Relaxed structures: Al5As3Sb2

Films of Al5As3Sb2 with (010) faces were cut to different thicknesses. Each has the bulk's composition, and bare surfaces. Indices refer to the conventional cell of the ordered crystal (Cm). On the cubic axes of the simpler crystal in which As and Sb aren't told apart, (010) is of the type {110}. The in-plane lattice was held at the bulk's, and all atoms relaxed.

Al5As3Sb2 (Cm), relaxed in HSE06 (VASP):
{"group": "Cm", "cell": {"a": 13.746, "b": 4.152, "c": 10.179, "beta": 119.49}, "sites": [["Al", "2a", 0.1045, 0.5, 0.4013], ["Al", "2a", 0.1851, 0, 0.7805], ["Al", "2a", 0.3123, 0.5, 0.2153], ["Al", "2a", 0.3992, 0, 0.5871], ["Al", "2a", 0.4985, 0.5, 0.0166], ["As", "2a", 0.0073, 0, 0.264], ["As", "2a", 0.094, 0.5, 0.6373], ["As", "2a", 0.3011, 0.5, 0.4502], ["Sb", "2a", 0.202, 0, 0.0518], ["Sb", "2a", 0.396, 0, 0.846]]}

The (010) surface of Al5As3Sb2 (Cm), 4.2 Å film, relaxed in HSE06 (VASP):
20
Lattice="12.4429 -0.0038 0 -2.789 9.7894 0 0 0 15.0794" pbc="T T F"
Sb 10.888 0.613 5.987
Sb 6.591 6.369 6.01
As 5.236 2.449 6.436
As -0.153 4.568 6.415
As 1.156 8.414 6.502
Al 6.346 8.769 7.107
Al 10.633 2.962 7.193
Al 5.01 4.697 7.323
Al 3.705 0.851 7.443
Al -0.445 6.789 7.36
Al 8.532 5.744 7.636
Al 7.171 1.892 7.719
Al -2.606 9.594 7.757
Al 3.017 7.859 7.887
Al 1.519 3.876 7.972
As 8.772 3.517 8.578
As 10.063 7.342 8.644
As 4.674 9.46 8.665
Sb 1.764 1.476 9.07
Sb 3.272 5.51 9.092

The (010) surface of Al5As3Sb2 (Cm), 4.2 Å film, relaxed in PBEsol (VASP):
20
Lattice="12.4354 0 0 -2.7844 9.7919 0 0 0 15.0794" pbc="T T F"
Sb 10.855 0.618 5.998
Sb 6.591 6.384 6.025
As 5.248 2.453 6.402
As -0.181 4.573 6.368
As 1.153 8.418 6.449
Al 10.629 2.966 7.229
Al 6.342 8.772 7.164
Al 5.022 4.691 7.339
Al 3.723 0.848 7.434
Al -0.43 6.79 7.364
Al 8.548 5.744 7.645
Al 7.179 1.894 7.716
Al -2.588 9.587 7.74
Al 1.517 3.876 7.915
Al 3.019 7.862 7.85
As 8.762 3.522 8.631
As 10.074 7.348 8.677
As 4.645 9.469 8.711
Sb 1.766 1.488 9.054
Sb 3.245 5.514 9.082

The (010) surface of Al5As3Sb2 (Cm), 4.2 Å film, relaxed in r2SCAN (VASP):
20
Lattice="12.4494 -0.0018 0 -2.7889 9.7999 0 0 0 15.0794" pbc="T T F"
Sb 10.901 0.619 5.977
Sb 6.591 6.374 5.998
As 5.232 2.451 6.449
As -0.144 4.573 6.429
As 1.157 8.423 6.517
Al 6.353 8.781 7.091
Al 10.643 2.97 7.187
Al 5.01 4.703 7.32
Al 3.702 0.851 7.45
Al -0.445 6.795 7.363
Al 8.533 5.75 7.63
Al 7.174 1.895 7.717
Al -2.609 9.604 7.759
Al 3.024 7.871 7.893
Al 1.523 3.882 7.989
As 8.776 3.522 8.562
As 10.062 7.35 8.631
As 4.686 9.473 8.651
Sb 1.76 1.475 9.081
Sb 3.282 5.52 9.103

The (010) surface of Al5As3Sb2 (Cm), 6.2 Å film, relaxed in HSE06 (VASP):
30
Lattice="12.4429 -0.0038 0 -2.789 9.7894 0 0 0 17.1589" pbc="T T F"
Sb 11.043 0.546 6.145
Sb 6.985 6.312 6.151
As -0.115 4.54 6.35
As 5.644 2.305 6.362
As 1.367 8.301 6.374
Al 3.786 0.845 6.921
Al 10.532 3.02 6.94
Al 5.108 4.609 6.877
Al 6.299 8.75 6.907
Al -0.504 6.855 6.979
Sb 1.835 1.561 8.579
Al 6.751 1.998 8.579
As 8.778 3.507 8.579
Al 0.916 4.1 8.579
Sb 3.237 5.421 8.579
Al 8.137 5.916 8.579
As 10.155 7.406 8.579
Al 2.506 8.002 8.579
As 4.608 9.376 8.579
Al 9.339 9.772 8.579
Al 3.786 0.845 10.238
Al 10.532 3.02 10.219
Al -0.504 6.855 10.18
Al 5.108 4.609 10.282
Al 6.299 8.75 10.252
As 5.644 2.305 10.797
As -0.115 4.54 10.809
As 1.367 8.301 10.785
Sb 11.043 0.546 11.014
Sb 6.985 6.312 11.008

The (010) surface of Al5As3Sb2 (Cm), 6.2 Å film, relaxed in PBEsol (VASP):
30
Lattice="12.4354 0 0 -2.7844 9.7919 0 0 0 17.1589" pbc="T T F"
Sb 11.05 0.549 6.131
Sb 6.993 6.314 6.139
As 5.656 2.302 6.342
As -0.108 4.542 6.323
As 1.379 8.3 6.355
Al 3.794 0.845 6.947
Al 5.121 4.606 6.904
Al 6.314 8.752 6.929
Al 10.538 3.021 6.959
Al -0.494 6.855 6.995
Sb 1.813 1.57 8.579
Al 6.727 2.008 8.579
As 8.759 3.514 8.579
Al 0.871 4.116 8.579
Sb 3.217 5.426 8.579
Al 8.112 5.927 8.579
As 10.137 7.413 8.579
Al 2.481 8.018 8.579
As 4.596 9.386 8.579
Al 9.305 9.779 8.579
Al 3.794 0.845 10.212
Al 10.538 3.021 10.2
Al -0.494 6.855 10.164
Al 6.314 8.752 10.23
Al 5.121 4.606 10.255
As 5.656 2.302 10.817
As -0.108 4.542 10.836
As 1.379 8.3 10.803
Sb 11.05 0.549 11.028
Sb 6.993 6.314 11.02

The (010) surface of Al5As3Sb2 (Cm), 6.2 Å film, relaxed in r2SCAN (VASP):
30
Lattice="12.4494 -0.0018 0 -2.7889 9.7999 0 0 0 17.1589" pbc="T T F"
Sb 11.047 0.553 6.137
Sb 6.992 6.318 6.144
As -0.12 4.552 6.349
As 5.649 2.305 6.363
As 1.366 8.311 6.375
Al 3.79 0.845 6.916
Al 10.537 3.03 6.933
Al 5.116 4.61 6.868
Al 6.302 8.761 6.898
Al -0.506 6.865 6.974
Sb 1.834 1.563 8.579
Al 6.761 1.997 8.579
As 8.786 3.508 8.579
Al 0.913 4.109 8.579
Sb 3.244 5.426 8.579
Al 8.147 5.919 8.579
As 10.161 7.416 8.579
Al 2.511 8.013 8.579
As 4.617 9.384 8.579
Al 9.342 9.783 8.579
Al 3.79 0.845 10.243
Al 10.537 3.03 10.226
Al -0.506 6.865 10.185
Al 5.116 4.61 10.291
Al 6.302 8.761 10.261
As 5.649 2.305 10.796
As -0.12 4.552 10.81
As 1.366 8.311 10.784
Sb 11.047 0.553 11.022
Sb 6.992 6.318 11.015

The (010) surface of Al5As3Sb2 (Cm), 8.3 Å film, relaxed in HSE06 (VASP):
40
Lattice="12.4429 -0.0038 0 -2.789 9.7894 0 0 0 19.2383" pbc="T T F"
Sb 11.016 0.538 6.109
Sb 6.976 6.342 6.124
As -0.124 4.51 6.342
As 5.672 2.328 6.351
As 1.384 8.293 6.352
Al 3.867 0.826 6.987
Al 5.168 4.616 6.965
Al 10.592 2.97 7.083
Al -0.41 6.804 7.097
Al 6.352 8.745 7.059
Al 1.04 4.025 8.446
Al 8.243 5.884 8.441
Al 9.484 9.691 8.395
Al 6.805 2.018 8.511
Al 2.584 7.995 8.476
Sb 1.929 1.514 8.599
Sb 3.287 5.422 8.613
As 8.838 3.484 8.685
As 10.254 7.345 8.653
As 4.63 9.398 8.669
Sb 10.903 0.525 10.626
As 5.427 2.452 10.585
As -0.197 4.505 10.569
Sb 6.756 6.407 10.64
As 1.222 8.38 10.553
Al -0.811 6.914 10.728
Al 3.416 0.991 10.798
Al 10.2 3.098 10.762
Al 4.657 4.798 10.844
Al 5.866 8.918 10.793
Al 7.206 1.908 12.141
Al 1.525 3.852 12.179
Al 2.976 7.866 12.155
Al 8.694 5.719 12.251
Al -2.448 9.513 12.273
As 9 3.396 12.886
As -1.944 7.224 12.887
As 4.703 9.403 12.897
Sb 2.149 1.449 13.114
Sb 3.4 5.435 13.13

The (010) surface of Al5As3Sb2 (Cm), 8.3 Å film, relaxed in PBEsol (VASP):
40
Lattice="12.4354 0 0 -2.7844 9.7919 0 0 0 19.2383" pbc="T T F"
Sb 11.012 0.544 6.098
Sb 6.984 6.35 6.119
As 5.685 2.324 6.329
As -0.126 4.512 6.308
As 1.394 8.29 6.326
Al 3.881 0.821 7.008
Al 5.188 4.611 6.993
Al 10.598 2.972 7.109
Al -0.395 6.802 7.116
Al 6.371 8.747 7.098
Al 1.019 4.032 8.427
Al 8.231 5.892 8.445
Al 9.466 9.696 8.392
Al 6.793 2.025 8.507
Al 2.574 8.003 8.465
Sb 1.916 1.52 8.596
Sb 3.275 5.426 8.612
As 8.823 3.49 8.699
As 10.243 7.351 8.662
As 4.62 9.407 8.683
As 1.214 8.386 10.539
Sb 10.885 0.53 10.627
As 5.417 2.455 10.576
As -0.206 4.511 10.556
Sb 6.742 6.416 10.642
Al -0.817 6.921 10.731
Al 3.406 0.996 10.793
Al 10.184 3.107 10.773
Al 4.64 4.8 10.846
Al 5.845 8.928 10.812
Al 7.215 1.906 12.122
Al 1.545 3.851 12.14
Al 2.988 7.868 12.129
Al 8.706 5.716 12.23
Al -2.422 9.507 12.246
As 9.004 3.394 12.913
As -1.925 7.22 12.909
As 4.699 9.408 12.931
Sb 2.159 1.454 13.119
Sb 3.402 5.44 13.141

The (010) surface of Al5As3Sb2 (Cm), 8.3 Å film, relaxed in r2SCAN (VASP):
40
Lattice="12.4494 -0.0018 0 -2.7889 9.7999 0 0 0 19.2383" pbc="T T F"
Sb 11.023 0.545 6.106
Sb 6.987 6.347 6.124
As -0.128 4.52 6.342
As 5.68 2.326 6.351
As 1.384 8.301 6.352
Al 5.171 4.616 6.945
Al 3.87 0.826 6.967
Al 6.349 8.758 7.041
Al 10.591 2.983 7.069
Al -0.416 6.815 7.083
Al 1.037 4.032 8.446
Al 8.252 5.89 8.45
Al 9.489 9.701 8.4
Al 6.813 2.019 8.513
Al 2.588 8.005 8.474
Sb 1.932 1.517 8.583
Sb 3.292 5.428 8.597
As 10.263 7.354 8.65
As 8.846 3.487 8.683
As 4.636 9.408 8.662
Sb 10.911 0.527 10.641
As 5.432 2.455 10.589
As -0.194 4.509 10.577
As 1.227 8.388 10.556
Sb 6.762 6.416 10.656
Al -0.807 6.92 10.726
Al 3.422 0.991 10.789
Al 10.207 3.105 10.764
Al 4.659 4.802 10.838
Al 5.867 8.931 10.792
Al 7.204 1.914 12.155
Al 1.519 3.859 12.197
Al 2.972 7.883 12.169
Al 8.7 5.725 12.271
Al -2.448 9.517 12.293
As 9.004 3.4 12.887
As -1.939 7.227 12.887
As 4.703 9.419 12.896
Sb 2.156 1.448 13.114
Sb 3.403 5.445 13.132
